Relaxed structures: TiO2

Films of TiO2 with (110) faces were cut to different thicknesses. Each has the bulk's composition, and bare surfaces. The in-plane lattice was held at the bulk's, and all atoms relaxed.

TiO2 (Pbcn), relaxed in r2SCAN+rVV10:
{"group": "Pbcn", "cell": {"a": 4.536, "b": 5.498, "c": 4.886}, "sites": [["O", "8d", 0.2292, 0.1174, 0.0807], ["Ti", "4c", 0, 0.1756, 0.75]]}

The (110) surface of TiO2 (Pbcn), 3.5 Å film, relaxed in HSE06:
12
Lattice="4.8777 0 0 0 7.117 0 0 0 15.4261" pbc="T T F"
O 4.652 2.73 6.488
O 2.664 6.288 6.488
O 2.017 1.766 7.294
O 0.422 5.325 7.294
Ti 1.321 0.006 7.563
Ti 1.118 3.565 7.563
Ti 3.76 2.206 7.863
Ti 3.556 5.765 7.863
O 4.456 0.446 8.132
O 2.861 4.005 8.132
O 0.225 3.041 8.939
O 2.213 6.6 8.939

The (110) surface of TiO2 (Pbcn), 3.5 Å film, relaxed in PBEsol:
12
Lattice="4.879 0 0 0 7.1263 0 0 0 15.4261" pbc="T T F"
O 4.656 2.731 6.48
O 2.663 6.294 6.48
O 2.016 1.77 7.281
O 0.424 5.333 7.281
Ti 1.322 0.01 7.557
Ti 1.117 3.573 7.557
Ti 3.762 2.205 7.869
Ti 3.557 5.768 7.869
O 4.455 0.445 8.145
O 2.863 4.009 8.145
O 0.223 3.048 8.946
O 2.217 6.611 8.946

The (110) surface of TiO2 (Pbcn), 3.5 Å film, relaxed in r2SCAN:
12
Lattice="4.8938 0 0 0 7.1457 0 0 0 15.4261" pbc="T T F"
O 4.666 2.737 6.48
O 2.675 6.31 6.48
O 2.024 1.772 7.288
O 0.423 5.345 7.288
Ti 1.326 0.009 7.556
Ti 1.121 3.582 7.556
Ti 3.773 2.212 7.87
Ti 3.568 5.785 7.87
O 4.471 0.449 8.138
O 2.87 4.022 8.138
O 0.228 3.057 8.946
O 2.219 6.63 8.946

The (110) surface of TiO2 (Pbcn), 3.5 Å film, relaxed in r2SCAN+rVV10:
12
Lattice="4.8855 0 0 0 7.1279 0 0 0 15.4261" pbc="T T F"
O 4.653 2.726 6.481
O 2.675 6.29 6.481
O 2.021 1.77 7.277
O 0.422 5.334 7.277
Ti 1.323 0.01 7.551
Ti 1.12 3.574 7.551
Ti 3.765 2.206 7.876
Ti 3.563 5.77 7.876
O 4.464 0.446 8.149
O 2.864 4.01 8.149
O 0.233 3.054 8.945
O 2.21 6.618 8.945

The (110) surface of TiO2 (Pbcn), 7.0 Å film, relaxed in HSE06:
24
Lattice="4.8777 0 0 0 7.117 0 0 0 18.9251" pbc="T T F"
O 4.621 2.725 6.568
O 2.696 6.283 6.568
O 2.046 1.762 7.212
O 0.392 5.32 7.212
Ti 1.103 3.549 7.45
Ti 1.336 7.108 7.45
O 4.455 0.473 8.038
Ti 3.691 2.186 8.01
O 2.862 4.031 8.038
Ti 3.626 5.745 8.01
O 0.382 3.064 8.986
O 2.057 6.622 8.986
O 2.821 2.035 9.939
O 4.496 5.593 9.939
O 0.423 1.067 10.887
Ti 1.252 2.912 10.915
O 2.016 4.625 10.887
Ti 1.187 6.471 10.915
Ti 3.542 1.549 11.475
Ti 3.775 5.107 11.475
O 4.485 3.336 11.713
O 2.831 6.895 11.713
O 2.182 2.373 12.357
O 0.257 5.932 12.357

The (110) surface of TiO2 (Pbcn), 7.0 Å film, relaxed in PBEsol:
24
Lattice="4.879 0 0 0 7.1263 0 0 0 18.9251" pbc="T T F"
O 4.62 2.735 6.562
O 2.699 6.298 6.562
O 2.041 1.766 7.204
O 0.399 5.329 7.204
Ti 1.101 3.555 7.457
Ti 1.339 7.118 7.457
O 4.454 0.478 8.045
Ti 3.685 2.19 8.014
O 2.865 4.041 8.045
Ti 3.634 5.753 8.014
O 0.377 3.068 9.003
O 2.063 6.631 9.003
O 2.816 2.037 9.923
O 4.502 5.6 9.923
O 0.425 1.064 10.88
Ti 1.245 2.915 10.911
O 2.014 4.627 10.88
Ti 1.194 6.478 10.911
Ti 3.54 1.55 11.468
Ti 3.778 5.113 11.468
O 4.48 3.339 11.721
O 2.838 6.902 11.721
O 2.18 2.37 12.363
O 0.259 5.933 12.363

The (110) surface of TiO2 (Pbcn), 7.0 Å film, relaxed in r2SCAN:
24
Lattice="4.8938 0 0 0 7.1457 0 0 0 18.9251" pbc="T T F"
O 4.633 2.738 6.558
O 2.707 6.311 6.558
O 2.051 1.769 7.207
O 0.396 5.341 7.207
Ti 1.105 3.566 7.446
Ti 1.342 7.139 7.446
O 4.469 0.478 8.043
Ti 3.7 2.191 8.014
O 2.872 4.051 8.043
Ti 3.641 5.764 8.014
O 0.383 3.079 8.995
O 2.064 6.651 8.995
O 2.83 2.04 9.93
O 4.511 5.613 9.93
O 0.425 1.068 10.882
Ti 1.253 2.928 10.911
O 2.022 4.64 10.882
Ti 1.194 6.501 10.911
Ti 3.552 1.553 11.48
Ti 3.789 5.126 11.48
O 4.498 3.35 11.719
O 2.843 6.923 11.719
O 2.186 2.381 12.367
O 0.261 5.953 12.367

The (110) surface of TiO2 (Pbcn), 7.0 Å film, relaxed in r2SCAN+rVV10:
24
Lattice="4.8855 0 0 0 7.1279 0 0 0 18.9251" pbc="T T F"
O 4.622 2.732 6.562
O 2.707 6.296 6.562
O 2.047 1.767 7.206
O 0.396 5.331 7.206
Ti 1.103 3.559 7.445
Ti 1.339 7.123 7.445
Ti 3.693 2.188 8.023
Ti 3.635 5.752 8.023
O 4.464 0.478 8.057
O 2.865 4.042 8.057
O 0.38 3.075 8.996
O 2.062 6.639 8.996
O 2.823 2.031 9.929
O 4.505 5.595 9.929
O 0.422 1.064 10.868
Ti 1.251 2.918 10.902
O 2.021 4.628 10.868
Ti 1.192 6.482 10.902
Ti 3.546 1.547 11.48
Ti 3.782 5.111 11.48
O 4.489 3.338 11.719
O 2.839 6.902 11.719
O 2.179 2.374 12.363
O 0.264 5.938 12.363

The (110) surface of TiO2 (Pbcn), 10.5 Å film, relaxed in HSE06:
36
Lattice="4.8777 0 0 0 7.117 0 0 0 22.4241" pbc="T T F"
O 4.602 2.713 6.595
O 2.715 6.272 6.595
O 2.05 1.757 7.23
O 0.389 5.316 7.23
Ti 1.09 3.534 7.414
Ti 1.349 7.093 7.414
O 4.459 0.477 8.045
O 2.858 4.035 8.045
Ti 3.678 2.166 8.088
Ti 3.638 5.724 8.088
O 0.386 3.072 8.984
O 2.053 6.63 8.984
O 2.829 2.063 9.998
O 4.488 5.622 9.998
O 0.389 1.053 10.815
Ti 1.284 2.92 10.784
O 2.049 4.612 10.815
Ti 1.154 6.479 10.784
Ti 3.593 1.505 11.64
O 4.488 3.372 11.609
Ti 3.723 5.064 11.64
O 2.828 6.931 11.609
O 2.049 2.362 12.426
O 0.39 5.921 12.426
O 4.492 1.354 13.44
O 2.825 4.912 13.44
Ti 1.199 2.259 14.336
Ti 1.239 5.818 14.336
O 2.02 0.39 14.38
O 0.419 3.948 14.38
Ti 3.788 0.891 15.01
Ti 3.529 4.45 15.01
O 2.827 2.668 15.194
O 4.489 6.227 15.194
O 0.276 1.712 15.829
O 2.163 5.271 15.829

The (110) surface of TiO2 (Pbcn), 10.5 Å film, relaxed in PBEsol:
36
Lattice="4.879 0 0 0 7.1263 0 0 0 22.4241" pbc="T T F"
O 4.594 2.728 6.589
O 2.724 6.292 6.589
O 2.041 1.766 7.222
O 0.398 5.329 7.222
Ti 1.088 3.544 7.423
Ti 1.352 7.107 7.423
O 4.461 0.488 8.051
Ti 3.671 2.176 8.09
O 2.858 4.051 8.051
Ti 3.647 5.739 8.09
O 0.378 3.082 8.999
O 2.062 6.645 8.999
O 2.831 2.069 9.988
O 4.487 5.632 9.988
O 0.393 1.055 10.81
Ti 1.282 2.92 10.786
O 2.047 4.618 10.81
Ti 1.158 6.483 10.786
Ti 3.597 1.511 11.638
O 4.486 3.376 11.614
Ti 3.721 5.074 11.638
O 2.832 6.939 11.614
O 2.048 2.362 12.437
O 0.392 5.925 12.437
O 4.501 1.349 13.425
O 2.817 4.912 13.425
Ti 1.208 2.255 14.334
Ti 1.232 5.818 14.334
O 2.021 0.38 14.373
O 0.418 3.943 14.373
Ti 3.791 0.887 15.001
Ti 3.527 4.45 15.001
O 2.838 2.665 15.202
O 4.481 6.228 15.202
O 0.285 1.703 15.835
O 2.155 5.266 15.835

The (110) surface of TiO2 (Pbcn), 10.5 Å film, relaxed in r2SCAN:
36
Lattice="4.8938 0 0 0 7.1457 0 0 0 22.4241" pbc="T T F"
O 4.611 2.731 6.581
O 2.73 6.304 6.581
O 2.053 1.768 7.221
O 0.394 5.341 7.221
Ti 1.092 3.554 7.406
Ti 1.355 7.126 7.406
O 4.475 0.487 8.046
O 2.865 4.06 8.046
Ti 3.687 2.175 8.087
Ti 3.654 5.747 8.087
O 0.385 3.091 8.987
O 2.062 6.664 8.987
O 2.84 2.072 9.989
O 4.501 5.645 9.989
O 0.391 1.057 10.81
Ti 1.288 2.934 10.779
O 2.056 4.63 10.81
Ti 1.159 6.507 10.779
Ti 3.606 1.509 11.645
O 4.503 3.386 11.614
Ti 3.735 5.082 11.645
O 2.838 6.959 11.614
O 2.054 2.371 12.435
O 0.393 5.944 12.435
O 4.509 1.352 13.437
O 2.832 4.925 13.437
Ti 1.207 2.268 14.337
Ti 1.24 5.841 14.337
O 2.028 0.383 14.378
O 0.419 3.956 14.378
Ti 3.802 0.89 15.018
Ti 3.539 4.462 15.018
O 2.841 2.675 15.204
O 4.5 6.248 15.204
O 0.283 1.712 15.843
O 2.164 5.285 15.843

The (110) surface of TiO2 (Pbcn), 10.5 Å film, relaxed in r2SCAN+rVV10:
36
Lattice="4.8855 0 0 0 7.1279 0 0 0 22.4241" pbc="T T F"
O 4.599 2.726 6.588
O 2.73 6.29 6.588
O 2.048 1.768 7.224
O 0.395 5.332 7.224
Ti 1.089 3.548 7.407
Ti 1.353 7.112 7.407
O 4.47 0.488 8.064
Ti 3.679 2.172 8.103
O 2.858 4.052 8.064
Ti 3.649 5.735 8.103
O 0.381 3.089 8.993
O 2.061 6.653 8.993
O 2.835 2.064 9.99
O 4.494 5.628 9.99
O 0.391 1.056 10.806
Ti 1.284 2.927 10.774
O 2.052 4.62 10.806
Ti 1.159 6.491 10.774
O 4.495 3.376 11.619
O 2.834 6.94 11.619
Ti 3.602 1.505 11.65
Ti 3.727 5.069 11.65
O 2.051 2.368 12.435
O 0.392 5.932 12.435
O 4.504 1.343 13.431
O 2.824 4.906 13.431
Ti 1.207 2.26 14.321
Ti 1.236 5.824 14.321
O 2.028 0.38 14.36
O 0.415 3.944 14.36
Ti 3.796 0.884 15.017
Ti 3.532 4.448 15.017
O 2.837 2.664 15.2
O 4.491 6.228 15.2
O 0.287 1.706 15.836
O 2.156 5.27 15.836
